Relaxed structures: Ga3AlP4

In Ga3AlP4, every P atom was replaced by N, As or Sb. Each began in the structure of Ga3AlP4, and the atoms and the lattice relaxed within its symmetry.

Ga3AlP4 (Cm), relaxed in r2SCAN:
{"group": "Cm", "cell": {"a": 13.013, "b": 3.848, "c": 6.663, "beta": 99.83}, "sites": [["Al", "2a", 0.1507, 0.5, 0.2171], ["Ga", "2a", 0.1552, 0, 0.7179], ["Ga", "2a", 0.3463, 0.5, 0.2829], ["Ga", "2a", 0.3472, 0, 0.7819], ["P", "2a", 0.0859, 0, 0.0266], ["P", "2a", 0.0867, 0.5, 0.5308], ["P", "2a", 0.4134, 0.5, 0.9714], ["P", "2a", 0.4145, 0, 0.4714]]}

Ga3AlP4 (Cm), relaxed in PBEsol:
{"group": "Cm", "cell": {"a": 12.988, "b": 3.836, "c": 6.641, "beta": 99.82}, "sites": [["Al", "2a", 0.1511, 0.5, 0.2172], ["Ga", "2a", 0.1552, 0, 0.7179], ["Ga", "2a", 0.3466, 0.5, 0.283], ["Ga", "2a", 0.347, 0, 0.7819], ["P", "2a", 0.0859, 0, 0.0263], ["P", "2a", 0.0868, 0.5, 0.5311], ["P", "2a", 0.4131, 0.5, 0.9713], ["P", "2a", 0.4143, 0, 0.4714]]}

Ga3AlN4 (Cm), relaxed in r2SCAN:
{"group": "Cm", "cell": {"a": 11.269, "b": 3.137, "c": 5.431, "beta": 99.28}, "sites": [["Al", "2a", 0.1307, 0.5, 0.2103], ["Ga", "2a", 0.1422, 0, 0.7132], ["Ga", "2a", 0.3572, 0.5, 0.2872], ["Ga", "2a", 0.3624, 0, 0.7864], ["N", "2a", 0.0704, 0.5, 0.519], ["N", "2a", 0.0712, 0, 0.0282], ["N", "2a", 0.4327, 0.5, 0.9788], ["N", "2a", 0.4332, 0, 0.477]]}

Ga3AlN4 (Cm), relaxed in PBEsol:
{"group": "Cm", "cell": {"a": 11.264, "b": 3.13, "c": 5.417, "beta": 99.23}, "sites": [["Al", "2a", 0.1317, 0.5, 0.2102], ["Ga", "2a", 0.1423, 0, 0.7131], ["Ga", "2a", 0.3575, 0.5, 0.2875], ["Ga", "2a", 0.3619, 0, 0.7867], ["N", "2a", 0.0693, 0.5, 0.5186], ["N", "2a", 0.0699, 0, 0.0273], ["N", "2a", 0.4334, 0.5, 0.979], ["N", "2a", 0.4339, 0, 0.4776]]}

Ga3AlAs4 (Cm), relaxed in r2SCAN:
{"group": "Cm", "cell": {"a": 13.525, "b": 4.015, "c": 6.95, "beta": 99.88}, "sites": [["Al", "2a", 0.1538, 0.5, 0.218], ["As", "2a", 0.0918, 0, 0.0288], ["As", "2a", 0.0924, 0.5, 0.5326], ["As", "2a", 0.408, 0.5, 0.9699], ["As", "2a", 0.4088, 0, 0.4692], ["Ga", "2a", 0.1588, 0, 0.7192], ["Ga", "2a", 0.3423, 0.5, 0.2816], ["Ga", "2a", 0.344, 0, 0.7807]]}

Ga3AlAs4 (Cm), relaxed in PBEsol:
{"group": "Cm", "cell": {"a": 13.506, "b": 4.008, "c": 6.937, "beta": 99.88}, "sites": [["Al", "2a", 0.1541, 0.5, 0.2182], ["As", "2a", 0.0919, 0, 0.0285], ["As", "2a", 0.0926, 0.5, 0.533], ["As", "2a", 0.4076, 0.5, 0.9697], ["As", "2a", 0.4085, 0, 0.4691], ["Ga", "2a", 0.1589, 0, 0.7192], ["Ga", "2a", 0.3426, 0.5, 0.2816], ["Ga", "2a", 0.3438, 0, 0.7807]]}

Ga3AlSb4 (Cm), relaxed in r2SCAN:
{"group": "Cm", "cell": {"a": 14.501, "b": 4.356, "c": 7.54, "beta": 100.0}, "sites": [["Al", "2a", 0.1608, 0.5, 0.2205], ["Ga", "2a", 0.1649, 0, 0.7212], ["Ga", "2a", 0.3364, 0.5, 0.2795], ["Ga", "2a", 0.3377, 0, 0.7788], ["Sb", "2a", 0.0989, 0, 0.0302], ["Sb", "2a", 0.0996, 0.5, 0.5359], ["Sb", "2a", 0.4004, 0.5, 0.9674], ["Sb", "2a", 0.4012, 0, 0.4666]]}

Ga3AlSb4 (Cm), relaxed in PBEsol:
{"group": "Cm", "cell": {"a": 14.45, "b": 4.34, "c": 7.51, "beta": 100.01}, "sites": [["Al", "2a", 0.1609, 0.5, 0.2205], ["Ga", "2a", 0.1649, 0, 0.7211], ["Ga", "2a", 0.3367, 0.5, 0.2796], ["Ga", "2a", 0.3378, 0, 0.7788], ["Sb", "2a", 0.099, 0, 0.0299], ["Sb", "2a", 0.0996, 0.5, 0.5362], ["Sb", "2a", 0.4002, 0.5, 0.9673], ["Sb", "2a", 0.401, 0, 0.4666]]}

Ga3AlAs4 (Cm), held on the lattice of Ga3AlP4, relaxed in r2SCAN:
{"group": "Cm", "cell": {"a": 13.014, "b": 3.848, "c": 6.663, "beta": 99.83}, "sites": [["Al", "2a", 0.1549, 0.5, 0.2181], ["As", "2a", 0.0919, 0, 0.0283], ["As", "2a", 0.0927, 0.5, 0.5326], ["As", "2a", 0.4074, 0.5, 0.9699], ["As", "2a", 0.4084, 0, 0.4694], ["Ga", "2a", 0.1593, 0, 0.7192], ["Ga", "2a", 0.3421, 0.5, 0.2818], ["Ga", "2a", 0.3432, 0, 0.7808]]}

Ga3AlAs4 (Cm), held on the lattice of Ga3AlP4, relaxed in PBEsol:
{"group": "Cm", "cell": {"a": 12.988, "b": 3.836, "c": 6.641, "beta": 99.82}, "sites": [["Al", "2a", 0.1554, 0.5, 0.2181], ["As", "2a", 0.0919, 0, 0.0279], ["As", "2a", 0.0929, 0.5, 0.5327], ["As", "2a", 0.407, 0.5, 0.9699], ["As", "2a", 0.4082, 0, 0.4695], ["Ga", "2a", 0.1594, 0, 0.719], ["Ga", "2a", 0.3423, 0.5, 0.282], ["Ga", "2a", 0.343, 0, 0.7809]]}
